Relaxed structures: MoSeS

In MoSeS, one S atom in 12 (site 1 of 2) was replaced by As or Sb. All runs used one cell of 36 atoms, in which the atoms and the lattice relaxed.

As substituting for S (site 1 of 2) in MoSeS (P-3m1), 1 in 12, relaxed in PBE+D3(BJ) (GPAW):
{"group": "P31m", "cell": {"a": 5.579, "c": 24.578}, "sites": [["As", "1a", 0, 0, 0.81], ["Mo", "1a", 0, 0, 0.1197], ["Mo", "1a", 0, 0, 0.6313], ["Mo", "2b", "1/3", "2/3", 0.1196], ["Mo", "2b", "1/3", "2/3", 0.6316], ["Mo", "3c", 0, 0.662, 0.8785], ["Mo", "3c", 0, 0.6667, 0.3711], ["S", "1a", 0, 0, 0.9395], ["S", "2b", "1/3", "2/3", 0.8163], ["S", "2b", "1/3", "2/3", 0.9416], ["S", "3c", 0, 0.6666, 0.1823], ["S", "3c", 0, 0.6669, 0.0569], ["Se", "1a", 0, 0, 0.3021], ["Se", "1a", 0, 0, 0.44], ["Se", "2b", "1/3", "2/3", 0.3022], ["Se", "2b", "1/3", "2/3", 0.44], ["Se", "3c", 0, 0.6662, 0.5625], ["Se", "3c", 0, 0.6683, 0.7002]]}

Sb substituting for S (site 1 of 2) in MoSeS (P-3m1), 1 in 12, relaxed in PBE+D3(BJ) (GPAW):
{"group": "P31m", "cell": {"a": 5.588, "c": 24.771}, "sites": [["Mo", "1a", 0, 0, 0.121], ["Mo", "1a", 0, 0, 0.6285], ["Mo", "2b", "1/3", "2/3", 0.1209], ["Mo", "2b", "1/3", "2/3", 0.6284], ["Mo", "3c", 0, 0.6568, 0.8824], ["Mo", "3c", 0, 0.6667, 0.3703], ["S", "1a", 0, 0, 0.941], ["S", "2b", "1/3", "2/3", 0.8198], ["S", "2b", "1/3", "2/3", 0.9454], ["S", "3c", 0, 0.6665, 0.1831], ["S", "3c", 0, 0.6671, 0.0588], ["Sb", "1a", 0, 0, 0.8047], ["Se", "1a", 0, 0, 0.302], ["Se", "1a", 0, 0, 0.4386], ["Se", "2b", "1/3", "2/3", 0.302], ["Se", "2b", "1/3", "2/3", 0.4386], ["Se", "3c", 0, 0.6668, 0.6967], ["Se", "3c", 0, 0.6668, 0.56]]}
